Relaxed structures: Ba2Sr2Pd

One point defect at a time was put into Ba2Sr2Pd: Pd vacancy; Ar interstitial. The perfect cell has 30 atoms. Its lattice was held, and the atoms relaxed.

A neutral Pd vacancy in Ba2Sr2Pd (P4/mmm), 30-atom cell, relaxed in r2SCAN:
{"group": "C2/m", "cell": {"a": 17.763, "b": 12.689, "c": 13.957, "beta": 107.38}, "sites": [["Ba", "2a", 0, 0, 0], ["Ba", "2b", 0, 0.5, 0], ["Ba", "4h", 0, 0.256, 0.5], ["Ba", "4i", 0.1669, 0.5, 0.6673], ["Ba", "4i", 0.1712, 0, 0.671], ["Ba", "8j", 0.1669, 0.25, 0.1654], ["Pd", "2d", 0, 0.5, 0.5], ["Pd", "4i", 0.1666, 0.5, 0.1665], ["Pd", "4i", 0.1673, 0, 0.165], ["Sr", "4f", 0.25, 0.25, 0.5], ["Sr", "4i", 0.0836, 0.5, 0.333], ["Sr", "4i", 0.0864, 0, 0.3282], ["Sr", "4i", 0.2495, 0.5, 0.0003], ["Sr", "8j", 0.0823, 0.2489, 0.8315]]}

A neutral Pd vacancy in Ba2Sr2Pd (P4/mmm), 30-atom cell, relaxed in PBEsol:
{"group": "C2/m", "cell": {"a": 17.376, "b": 12.399, "c": 13.661, "beta": 107.48}, "sites": [["Ba", "2a", 0, 0, 0], ["Ba", "2b", 0, 0.5, 0], ["Ba", "4h", 0, 0.2546, 0.5], ["Ba", "4i", 0.1669, 0.5, 0.6669], ["Ba", "4i", 0.1699, 0, 0.67], ["Ba", "8j", 0.167, 0.25, 0.1661], ["Pd", "2d", 0, 0.5, 0.5], ["Pd", "4i", 0.1669, 0, 0.1659], ["Pd", "4i", 0.1672, 0.5, 0.1672], ["Sr", "4f", 0.25, 0.25, 0.5], ["Sr", "4i", 0.0838, 0.5, 0.3335], ["Sr", "4i", 0.0856, 0, 0.3294], ["Sr", "4i", 0.25, 0.5, 0.0007], ["Sr", "8j", 0.0824, 0.2493, 0.8317]]}

A neutral Ar interstitial in Ba2Sr2Pd (P4/mmm), 30-atom cell, relaxed in r2SCAN:
31
Lattice="-6.3443 6.3443 6.2157 -6.3443 -6.3443 -6.2157 0 -6.3443 12.4314" pbc="T T T"
Ar -6.344 -6.388 -3.112
Pd -6.344 -3.357 -0.178
Sr -9.403 -3.301 -0.122
Sr -3.285 -3.301 -0.122
Sr -6.344 -0.223 -0.12
Sr -6.344 -6.394 0.187
Ba -6.344 -9.623 3.024
Ba -6.344 -3.302 2.955
Ba -9.303 -0.116 2.994
Pd -6.344 -0.072 3.026
Ba -3.385 -0.116 2.994
Pd -6.344 -6.495 3.147
Sr -6.344 -6.388 6.15
Sr -9.566 -3.228 6.103
Sr -3.123 -3.228 6.103
Sr -6.344 -0.115 6.13
Ba -6.344 -9.349 9.21
Ba -9.524 -6.409 9.189
Ba -3.165 -6.409 9.189
Pd -6.344 -6.313 9.205
Ba -6.344 -3.253 9.237
Pd -6.344 -0.154 9.222
Ba -6.344 2.846 9.181
Ba -9.52 -0.126 9.278
Ba -3.169 -0.126 9.278
Sr -9.526 -3.317 12.348
Sr -3.162 -3.317 12.348
Sr -6.344 -0.109 12.307
Ba -6.344 -3.25 15.428
Pd -6.344 -0.094 15.351
Sr -6.344 -0.139 18.298

A neutral Ar interstitial in Ba2Sr2Pd (P4/mmm), 30-atom cell, relaxed in PBEsol:
31
Lattice="-6.1996 6.1996 6.0865 -6.1996 -6.1996 -6.0865 0 -6.1996 12.173" pbc="T T T"
Ar -6.2 -6.22 -3.023
Pd -6.2 -3.294 -0.186
Sr -9.207 -3.234 -0.127
Sr -3.193 -3.234 -0.128
Sr -6.2 -0.215 -0.116
Sr -6.2 -6.283 0.175
Ba -6.2 -3.23 2.895
Ba -9.108 -0.123 2.921
Ba -3.291 -0.124 2.921
Ba -6.2 -9.41 2.976
Pd -6.199 -0.075 2.96
Pd -6.2 -6.351 3.084
Sr -6.2 -6.237 6.028
Sr -9.34 -3.164 5.976
Sr -3.059 -3.164 5.976
Sr -6.2 -0.114 5.996
Ba -6.2 -9.14 8.994
Ba -9.306 -6.259 9.009
Ba -3.093 -6.259 9.009
Pd -6.199 -6.159 9.019
Ba -6.2 -3.169 9.047
Pd -6.2 -0.141 9.026
Ba -6.199 2.807 8.991
Ba -9.303 -0.121 9.078
Ba -3.097 -0.121 9.078
Sr -6.2 -0.092 12.05
Sr -9.303 -3.227 12.092
Sr -3.097 -3.228 12.092
Pd -6.199 -0.096 15.042
Ba -6.2 -3.179 15.099
Sr -6.2 -0.136 17.943
